Relaxed structures: YScInN3

In YScInN3, every In atom was replaced by Al or Ga. Each began in the structure of YScInN3, and the atoms and the lattice relaxed within its symmetry.

YScInN3 (P3m1), relaxed in LAK (VASP):
{"group": "P3m1", "cell": {"a": 3.363, "c": 8.095}, "sites": [["In", "1b", "1/3", "2/3", 0.6715], ["N", "1a", 0, 0, 0.5063], ["N", "1b", "1/3", "2/3", 0.1552], ["N", "1c", "2/3", "1/3", 0.8424], ["Sc", "1a", 0, 0, 0.9929], ["Y", "1c", "2/3", "1/3", 0.3318]]}

YScGaN3 (P3m1), relaxed in LAK (VASP):
{"group": "P3m1", "cell": {"a": 3.27, "c": 7.816}, "sites": [["Ga", "1b", "1/3", "2/3", 0.6718], ["N", "1a", 0, 0, 0.5246], ["N", "1b", "1/3", "2/3", 0.154], ["N", "1c", "2/3", "1/3", 0.8257], ["Sc", "1a", 0, 0, 0.9844], ["Y", "1c", "2/3", "1/3", 0.3394]]}

YScGaN3 (P3m1), held on the lattice of YScInN3, relaxed in LAK (VASP):
{"group": "P3m1", "cell": {"a": 3.363, "c": 8.095}, "sites": [["Ga", "1b", "1/3", "2/3", 0.6694], ["N", "1a", 0, 0, 0.5239], ["N", "1b", "1/3", "2/3", 0.1569], ["N", "1c", "2/3", "1/3", 0.8293], ["Sc", "1a", 0, 0, 0.9837], ["Y", "1c", "2/3", "1/3", 0.3368]]}
